Relaxed structures: TaNi14Ga

In TaNi14Ga, one Ni atom in 28 (site 1 of 5) was replaced by Mn, Fe or Pd. All runs used one cell of 32 atoms, in which the atoms and the lattice relaxed.

TaNi14Ga (P4/mmm), spin-polarized, relaxed in r2SCAN:
{"group": "P4/mmm", "cell": {"a": 5.009, "c": 7.05}, "sites": [["Ga", "1c", 0.5, 0.5, 0], ["Ni", "1b", 0, 0, 0.5], ["Ni", "1d", 0.5, 0.5, 0.5], ["Ni", "2e", 0, 0.5, 0.5], ["Ni", "2f", 0, 0.5, 0], ["Ni", "8r", 0.2517, 0.2517, 0.2577], ["Ta", "1a", 0, 0, 0]]}

TaNi14Ga (P4/mmm), spin-polarized, relaxed in PBEsol:
{"group": "P4/mmm", "cell": {"a": 4.987, "c": 7.028}, "sites": [["Ga", "1c", 0.5, 0.5, 0], ["Ni", "1b", 0, 0, 0.5], ["Ni", "1d", 0.5, 0.5, 0.5], ["Ni", "2e", 0, 0.5, 0.5], ["Ni", "2f", 0, 0.5, 0], ["Ni", "8r", 0.2516, 0.2516, 0.257], ["Ta", "1a", 0, 0, 0]]}

Mn substituting for Ni (site 1 of 5) in TaNi14Ga (P4/mmm), 1 in 28, spin-polarized, relaxed in r2SCAN:
{"group": "I4/mmm", "cell": {"a": 7.109, "c": 14.102}, "sites": [["Ga", "4d", 0, 0.5, 0.25], ["Mn", "2a", 0, 0, 0], ["Ni", "2b", 0, 0, 0.5], ["Ni", "4c", 0, 0.5, 0], ["Ni", "8f", 0.25, 0.25, 0.25], ["Ni", "8h", 0.2469, 0.2469, 0.5], ["Ni", "16n", 0, 0.2504, 0.3784], ["Ni", "16n", 0, 0.2554, 0.1224], ["Ta", "4e", 0, 0, 0.2482]]}

Mn substituting for Ni (site 1 of 5) in TaNi14Ga (P4/mmm), 1 in 28, spin-polarized, relaxed in PBEsol:
{"group": "I4/mmm", "cell": {"a": 7.068, "c": 14.052}, "sites": [["Ga", "4d", 0, 0.5, 0.25], ["Mn", "2a", 0, 0, 0], ["Ni", "2b", 0, 0, 0.5], ["Ni", "4c", 0, 0.5, 0], ["Ni", "8f", 0.25, 0.25, 0.25], ["Ni", "8h", 0.2491, 0.2491, 0.5], ["Ni", "16n", 0, 0.2507, 0.3785], ["Ni", "16n", 0, 0.2533, 0.122], ["Ta", "4e", 0, 0, 0.2492]]}

Fe substituting for Ni (site 1 of 5) in TaNi14Ga (P4/mmm), 1 in 28, spin-polarized, relaxed in r2SCAN:
{"group": "I4/mmm", "cell": {"a": 7.095, "c": 14.102}, "sites": [["Fe", "2a", 0, 0, 0], ["Ga", "4d", 0, 0.5, 0.25], ["Ni", "2b", 0, 0, 0.5], ["Ni", "4c", 0, 0.5, 0], ["Ni", "8f", 0.25, 0.25, 0.25], ["Ni", "8h", 0.2493, 0.2493, 0.5], ["Ni", "16n", 0, 0.2513, 0.3788], ["Ni", "16n", 0, 0.2526, 0.1216], ["Ta", "4e", 0, 0, 0.2498]]}

Fe substituting for Ni (site 1 of 5) in TaNi14Ga (P4/mmm), 1 in 28, spin-polarized, relaxed in PBEsol:
{"group": "I4/mmm", "cell": {"a": 7.059, "c": 14.064}, "sites": [["Fe", "2a", 0, 0, 0], ["Ga", "4d", 0, 0.5, 0.25], ["Ni", "2b", 0, 0, 0.5], ["Ni", "4c", 0, 0.5, 0], ["Ni", "8f", 0.25, 0.25, 0.25], ["Ni", "8h", 0.2499, 0.2499, 0], ["Ni", "16n", 0, 0.2513, 0.3786], ["Ni", "16n", 0, 0.252, 0.1216], ["Ta", "4e", 0, 0, 0.2501]]}

Pd substituting for Ni (site 1 of 5) in TaNi14Ga (P4/mmm), 1 in 28, spin-polarized, relaxed in r2SCAN:
{"group": "I4/mmm", "cell": {"a": 7.114, "c": 14.16}, "sites": [["Ga", "4d", 0, 0.5, 0.25], ["Ni", "2b", 0, 0, 0.5], ["Ni", "4c", 0, 0.5, 0], ["Ni", "8f", 0.25, 0.25, 0.25], ["Ni", "8h", 0.2458, 0.2458, 0.5], ["Ni", "16n", 0, 0.2495, 0.3784], ["Ni", "16n", 0, 0.2581, 0.1239], ["Pd", "2a", 0, 0, 0], ["Ta", "4e", 0, 0, 0.2476]]}

Pd substituting for Ni (site 1 of 5) in TaNi14Ga (P4/mmm), 1 in 28, spin-polarized, relaxed in PBEsol:
{"group": "I4/mmm", "cell": {"a": 7.082, "c": 14.113}, "sites": [["Ga", "4d", 0, 0.5, 0.25], ["Ni", "2b", 0, 0, 0.5], ["Ni", "4c", 0, 0.5, 0], ["Ni", "8f", 0.25, 0.25, 0.25], ["Ni", "8h", 0.246, 0.246, 0.5], ["Ni", "16n", 0, 0.2496, 0.378], ["Ni", "16n", 0, 0.2574, 0.1239], ["Pd", "2a", 0, 0, 0], ["Ta", "4e", 0, 0, 0.2482]]}
